Relaxed structures: In2AlP2As

Films of In2AlP2As with (010) faces were cut to different thicknesses. Each has the bulk's composition, and bare surfaces. Indices refer to the conventional cell of the ordered crystal (Cm). The in-plane lattice was held at the bulk's, and all atoms relaxed.

The (010) surface of In2AlP2As (Cm), 4.1 Å film, relaxed in r2SCAN (VASP):
12
Lattice="12.3567 -0.001 0 -0.018 5.8212 0 0 0 15.0502" pbc="T T F"
As 0.117 4.066 6.162
P 8.202 4.293 6.316
P 4.002 4.069 6.363
Al 2.078 3.107 7.233
In 10.254 3.134 7.186
In 6.173 3.157 7.271
In 0.003 0.247 7.779
Al 8.265 0.196 7.818
In 4.084 0.224 7.864
P 10.189 1.158 8.687
P 2.033 1.383 8.734
As 6.304 1.155 8.888

The (010) surface of In2AlP2As (Cm), 4.1 Å film, relaxed in PBEsol (VASP):
12
Lattice="12.3223 0 0 -0.0174 5.8003 0 0 0 15.0502" pbc="T T F"
As 0.114 4.052 6.154
P 3.993 4.056 6.346
P 8.181 4.264 6.283
In 10.223 3.126 7.197
Al 2.073 3.099 7.259
In 6.157 3.154 7.278
Al 8.243 0.199 7.792
In 0.004 0.254 7.772
In 4.07 0.226 7.853
P 10.163 1.156 8.704
P 2.028 1.364 8.767
As 6.284 1.152 8.896

The (010) surface of In2AlP2As (Cm), 6.2 Å film, relaxed in r2SCAN (VASP):
18
Lattice="12.3567 -0.001 0 -0.018 5.8212 0 0 0 17.1003" pbc="T T F"
As 0.122 4.319 6.174
P 3.96 4.3 6.277
P 8.24 4.503 6.399
In 10.278 3.082 6.827
In 6.143 3.175 6.817
Al 2.083 3.107 6.909
As 6.265 1.179 8.55
P 10.21 1.177 8.55
P 2.048 1.414 8.55
In 0.005 5.606 8.55
In 4.017 5.576 8.55
Al 8.274 5.558 8.55
Al 2.083 3.107 10.192
In 10.278 3.082 10.273
In 6.143 3.175 10.283
P 8.24 4.503 10.701
P 3.96 4.3 10.823
As 0.122 4.319 10.926

The (010) surface of In2AlP2As (Cm), 6.2 Å film, relaxed in PBEsol (VASP):
18
Lattice="12.3223 0 0 -0.0174 5.8003 0 0 0 17.1003" pbc="T T F"
As 0.119 4.319 6.167
P 3.953 4.299 6.267
P 8.218 4.495 6.384
In 10.25 3.079 6.847
In 6.127 3.173 6.838
Al 2.079 3.097 6.929
As 6.243 1.167 8.55
P 10.185 1.169 8.55
P 2.042 1.38 8.55
In 4.005 5.528 8.55
Al 8.255 5.518 8.55
In 0.002 5.567 8.55
Al 2.079 3.097 10.172
In 10.25 3.079 10.254
In 6.127 3.173 10.262
P 8.218 4.495 10.717
P 3.953 4.299 10.834
As 0.119 4.319 10.933

The (010) surface of In2AlP2As (Cm), 8.2 Å film, relaxed in r2SCAN (VASP):
24
Lattice="12.3567 -0.001 0 -0.018 5.8212 0 0 0 19.1505" pbc="T T F"
As 0.135 4.298 6.148
P 3.956 4.294 6.278
P 8.234 4.517 6.373
In 6.146 3.231 6.927
In 10.275 3.157 6.933
Al 2.086 3.159 7.037
In 0.006 5.726 8.384
In 4.022 5.662 8.437
Al 8.267 5.655 8.431
As 6.27 1.242 8.586
P 10.195 1.241 8.573
P 2.057 1.472 8.658
P 8.227 4.382 10.492
As 0.082 4.153 10.564
P 4.008 4.152 10.578
Al 2.098 2.745 10.719
In 10.21 2.751 10.714
In 6.193 2.815 10.767
Al 8.273 0.247 12.113
In 4.105 0.246 12.218
In 12.333 0.32 12.224
P 2.064 1.607 12.777
P 10.144 1.383 12.872
As 6.322 1.387 13.003

The (010) surface of In2AlP2As (Cm), 8.2 Å film, relaxed in PBEsol (VASP):
24
Lattice="12.3223 0 0 -0.0174 5.8003 0 0 0 19.1505" pbc="T T F"
As 0.132 4.296 6.145
P 3.948 4.289 6.272
P 8.212 4.501 6.35
In 6.129 3.23 6.955
In 10.247 3.159 6.965
Al 2.08 3.159 7.074
In 4.01 5.631 8.438
Al 8.247 5.621 8.421
In 0.005 5.702 8.386
As 6.25 1.232 8.596
P 10.169 1.234 8.583
P 2.052 1.449 8.676
P 8.204 4.349 10.474
As 0.08 4.132 10.554
P 4 4.134 10.568
Al 2.095 2.72 10.73
In 10.18 2.731 10.713
In 6.174 2.802 10.764
Al 8.25 0.259 12.076
In 4.095 0.259 12.185
In 12.299 0.33 12.195
P 2.059 1.601 12.8
P 10.118 1.389 12.879
As 6.302 1.396 13.005

The (010) surface of In2AlP2As (Cm), 10.3 Å film, relaxed in r2SCAN (VASP):
30
Lattice="12.3567 -0.001 0 -0.018 5.8212 0 0 0 21.2006" pbc="T T F"
As 0.129 4.339 6.143
P 3.957 4.339 6.276
P 8.239 4.563 6.438
In 10.28 3.182 6.914
In 6.142 3.264 6.892
Al 2.084 3.193 6.998
In 0.012 5.734 8.413
As 6.268 1.242 8.515
P 10.203 1.245 8.534
In 4.013 5.678 8.468
Al 8.273 5.659 8.529
P 2.054 1.49 8.602
Al 2.088 2.791 10.6
In 10.241 2.765 10.6
In 6.173 2.864 10.6
As 0.091 4.227 10.6
P 3.985 4.217 10.6
P 8.243 4.417 10.6
P 2.054 1.49 12.598
As 6.268 1.242 12.686
P 10.203 1.245 12.667
In 4.013 5.678 12.733
Al 8.273 5.659 12.671
In 0.012 5.734 12.787
Al 2.084 3.193 14.203
In 10.28 3.182 14.287
In 6.142 3.264 14.308
P 8.239 4.563 14.762
P 3.957 4.339 14.925
As 0.129 4.339 15.058

The (010) surface of In2AlP2As (Cm), 10.3 Å film, relaxed in PBEsol (VASP):
30
Lattice="12.3223 0 0 -0.0174 5.8003 0 0 0 21.2006" pbc="T T F"
As 0.124 4.338 6.139
P 3.949 4.341 6.272
P 8.217 4.556 6.428
In 10.252 3.183 6.944
In 6.123 3.269 6.922
Al 2.078 3.194 7.029
In 0.01 5.706 8.417
As 6.247 1.233 8.519
P 10.179 1.239 8.54
In 4.001 5.646 8.474
Al 8.254 5.625 8.534
P 2.048 1.466 8.609
In 10.212 2.75 10.6
Al 2.084 2.769 10.6
In 6.154 2.848 10.6
As 0.088 4.211 10.6
P 3.978 4.199 10.6
P 8.22 4.388 10.6
P 2.048 1.466 12.591
As 6.247 1.233 12.682
P 10.179 1.239 12.66
In 4.001 5.646 12.727
Al 8.254 5.625 12.666
In 0.01 5.706 12.783
Al 2.078 3.194 14.172
In 10.252 3.183 14.257
In 6.123 3.269 14.279
P 8.217 4.556 14.772
P 3.949 4.341 14.929
As 0.124 4.338 15.061
